Cubic VPd2Pb from first principles

VPd2Pb was built from VNi2Pb (Fm-3m; itself made from Ni2MnSn by substitution) by replacing Ni by Pd.

We optimised the atoms and lattice with plane-wave PBE in VASP, keeping the symmetry. For comparison we relaxed it with the machine-learned potential PET-OMat-S.

Computing times, on virtual CPUs of a shared server
Method | k-points | One run
PBE (VASP) | 11×11×11 | 3.2 min on 2 CPUs
PET-OMat-S | n/a | under 1 s on 1 CPU
One run is the wall time to compute the 4-atom cell from scratch, at fixed geometry with those k-points, plus any analysis of its bands, orbitals and charges, which differs between methods.

A machine-learned potential finds that this structure, once disturbed, distorts and gains at least 30 meV per atom. The density of states is a broadened average over interpolated bands, and can be 20% or more from the value at the Fermi level itself. The Fermi velocity is from interpolated bands, which at times puts it 10 to 20% too low. Bulk VPd2Pb was computed with parallel spins. At its relaxed geometry under PBE, one antiparallel start ends about 65 meV per magnetic atom lower, so the moment, gap and stability given are not the ground state's.

The crystal is cubic (Fm-3m). Its primitive cell in POSCAR format:
VPd2Pb
1.0
0 3.2752 3.2752
3.2752 0 3.2752
3.2752 3.2752 0
V Pd Pb
1 2 1
Direct
0 0 0
0.75 0.75 0.75
0.25 0.25 0.25
0.5 0.5 0.5

At 0 K, PET-OMat-S finds it unstable against strain.

Property | PBE | PET-OMat-S
Formation energy (eV/atom) | −0.012 | −0.014
Spin moment per atom (μB) | 0.60 | n/a
Volume per atom (Å³) | 17.57 | 17.58
Density of states at E_F (states/eV per atom) | 1.04 | n/a
Mean Fermi velocity (10⁵ m/s) | 2.9 | n/a

It has no band gap in PBE, and the states at the Fermi level are mainly V d. In Quantum ESPRESSO, PBE converged to another spin state.